InAl5P5Sb (Cm)

The starting structure is that of AlP (F-43m), with 1/6 of the P replaced by Sb and 1/6 of the Al replaced by In in one ordered arrangement.

Method
We optimised the atoms and lattice with plane-wave r2SCAN in VASP, keeping the symmetry. We then ran G0W0@HSE06 (VASP) on the result. For comparison we relaxed it with PBEsol (VASP).

Computing times, on virtual CPUs of a shared Intel Xeon server
Method | k-points | One run
r2SCAN (VASP) | 6×6×3 | not given
r2SCAN (GPAW) | 6×6×3 | 11 min on 6 CPUs
PBEsol (VASP) | 6×6×3 | not given
r2SCAN+D3(BJ) (GPAW) | 6×6×3 | 11 min on 6 CPUs
TASK (GPAW) | 6×6×3 | 9.1 min on 4 CPUs
DD-r2SCANH (VASP) | 4×4×1 | not given
HSE06 (VASP) | 8×8×4 | not given
G0W0@HSE06 (VASP) | 4×4×1 | not given
evGW0@r2SCAN (VASP) | 4×4×1 | not given
One run is the wall time to compute the 12-atom cell from scratch, at fixed geometry with those k-points, plus any analysis of its bands, orbitals and charges, which differs between methods. HSE06 (VASP) takes its exact exchange from every second k-point along each axis. One run of DD-r2SCANH (VASP) leaves out the run for its permittivity.

The G0W0@HSE06 gap is rough, as its basis and k-mesh aren't fully converged. Spin-orbit coupling is left out of the properties listed below, though the crystal holds Sb. The formation energy's elemental references include orthorhombic P.

Properties
Band gap (eV): r2SCAN gives 1.10, G0W0@HSE06 gives 1.69, PBEsol gives 0.71
Formation energy (eV/atom): r2SCAN gives −0.558, PBEsol gives −0.398
Volume per atom (Å³): r2SCAN gives 22.63, PBEsol gives 22.53

In r2SCAN the valence edge is mainly Sb p and P p. The self-consistent evGW0@r2SCAN in the program VASP gives a band gap of 1.66 eV.

Stability
At 0 K, the machine-learned potential MACE-MPA-0 finds no imaginary vibration in a supercell of 48 atoms.

Structure
data_InAl5P5Sb
_symmetry_space_group_name_H-M 'Cm'
_symmetry_Int_Tables_number 8
_cell_length_a 13.273
_cell_length_b 3.998
_cell_length_c 11.316
_cell_angle_alpha 90
_cell_angle_beta 115.26
_cell_angle_gamma 90
loop_
_atom_site_label
_atom_site_fract_x
_atom_site_fract_y
_atom_site_fract_z
Al1 0.0031 0 0.9987
Al2 0.669 0 0.3343
Al3 0.9998 0 0.4839
Al4 0.3174 0 0.6706
Al5 0.675 0 0.8467
P1 0.5115 0 0.1225
P2 0.8317 0 0.2972
P3 0.1655 0 0.4533
P4 0.8318 0 0.7983
P5 0.1622 0 0.953
In1 0.3363 0 0.165
Sb1 0.4968 0 0.6266